Relaxed structures: Ga2Al2As3Bi

In Ga2Al2As3Bi, one As atom in 12 (site 2 of 3) was replaced by P or S. All runs used one cell of 32 atoms, in which the atoms and the lattice relaxed.

P substituting for As (site 2 of 3) in Ga2Al2As3Bi (Pm), 1 in 12, relaxed in PBE (VASP):
32
Lattice="0 -4.816 6.8411 -8.3233 -7.2382 0.0032 8.3233 -7.2382 0.0032" pbc="T T T"
Ga -4.153 -7.204 0.009
Ga 0 -7.203 0.008
Ga 4.153 -7.204 0.009
Al -2.082 -10.857 0.146
Al 2.082 -10.857 0.146
Al -2.076 -3.62 0.148
Al 2.076 -3.62 0.148
As -4.161 -9.642 0.842
As 0 -9.642 0.842
As 4.161 -9.642 0.842
As 0 -2.406 0.85
As -2.075 -13.258 0.852
As 2.075 -13.258 0.852
As -2.071 -6.007 0.888
As 2.071 -6.007 0.888
Al -4.151 -9.782 3.305
Al 0 -9.789 3.306
Al 4.151 -9.782 3.305
Al 0 -2.623 3.325
Ga -2.078 -13.182 3.371
Ga 2.078 -13.182 3.371
Ga -2.024 -5.889 3.411
Ga 2.024 -5.889 3.411
As -4.164 -12.057 4.275
As 0 -12.061 4.274
As 4.164 -12.057 4.275
Bi -6.253 -8.47 4.296
Bi 6.253 -8.47 4.296
Bi -2.072 -8.43 4.302
Bi 2.072 -8.43 4.302
P 0 -4.817 4.273
Ga 0 -4.789 6.781

S substituting for As (site 2 of 3) in Ga2Al2As3Bi (Pm), 1 in 12, relaxed in PBE (VASP):
32
Lattice="0 -4.8439 6.8657 -8.3989 -7.2518 0.0231 8.3989 -7.2518 0.0231" pbc="T T T"
Ga -4.192 -7.221 0.039
Ga 0 -7.216 0.027
Ga 4.192 -7.221 0.039
Ga 0 -14.48 0.23
Al -2.094 -10.866 0.18
Al 2.094 -10.866 0.18
Al -2.118 -3.609 0.163
Al 2.118 -3.609 0.163
As -2.092 -6.001 0.848
As 2.092 -6.001 0.848
As -2.127 -13.257 0.899
As 2.127 -13.257 0.899
As -4.186 -9.66 0.866
As 0 -9.66 0.862
As 4.186 -9.66 0.866
As 0 -2.466 0.875
Al -4.171 -9.788 3.336
Al 0 -9.822 3.328
Al 4.171 -9.788 3.336
Al 0 -2.669 3.35
Ga -2.088 -13.23 3.429
Ga 2.088 -13.23 3.429
Ga -2.144 -5.937 3.363
Ga 2.144 -5.937 3.363
S 0 -4.839 4.225
As -4.179 -12.066 4.316
As 0 -12.093 4.309
As 4.179 -12.066 4.316
Bi -6.312 -8.535 4.324
Bi -2.068 -8.455 4.332
Bi 2.068 -8.455 4.332
Bi 6.312 -8.535 4.324
